Computed properties of PbSrSn2O6 (P-6m2)

PbSrSn2O6 was built from BaSrPt2O6 (P-6m2; itself made from BaNiO3 by substitution) by replacing Ba by Pb, then replacing Pt by Sn.

r2SCAN: meta-GGA DFT (VASP), gave the structure
HSE06: hybrid DFT (VASP), at the r2SCAN geometry
PBEsol: plane-wave DFT (VASP), relaxed for itself

Computing times, on virtual CPUs of a shared AMD EPYC server
Method | k-points | One run
r2SCAN (VASP) | 7×7×6 | 4.7 min on 2 CPUs
PBEsol (VASP) | 7×7×6 | 3.8 min on 1 CPU
LAK (VASP) | 7×7×6 | 4.7 min on 2 CPUs
HSE06 (VASP) | 4×4×3 | 5.7 min on 16 CPUs
One run is the wall time to compute the 10-atom cell from scratch, at fixed geometry with those k-points, plus any analysis of its bands, orbitals and charges, which differs between methods.

A machine-learned potential finds that this structure, once disturbed, distorts and gains at least 160 meV per atom. Spin-orbit coupling is left out of the properties listed below, though the crystal holds Pb.

The crystal is hexagonal (P-6m2). Its primitive cell in extended XYZ format, in Å:
10
Lattice="5.6812 0 0 -2.8406 4.92 0 0 0 5.4406" pbc="T T T"
O 2.841 3.347 2.72
O -1.474 4.131 0
O 1.474 4.131 0
O 1.362 0.786 2.72
O 0 1.578 0
O 4.319 0.786 2.72
Sr 0 3.28 2.72
Pb 2.841 1.64 0
Sn 0 0 1.361
Sn 0 0 4.08

Band gap (eV): r2SCAN gives 3.06, HSE06 gives 3.96, PBEsol gives 2.46
Formation energy (eV/atom): r2SCAN gives −1.716, PBEsol gives −1.607
Volume per atom (Å³): r2SCAN gives 15.21, PBEsol gives 15.02
Harmonic-mean electron mass (m_e): PBEsol gives 0.541

In r2SCAN the gap is indirect; the valence edge is mainly O p; the conduction edge is mainly Pb p and Sn s. LAK in the program VASP disagrees on the harmonic-mean electron mass, giving 0.693 m_e.

At 0 K, the machine-learned potential SevenNet-l3i5 finds it unstable, with imaginary vibration at the zone centre (down to 177i cm⁻¹).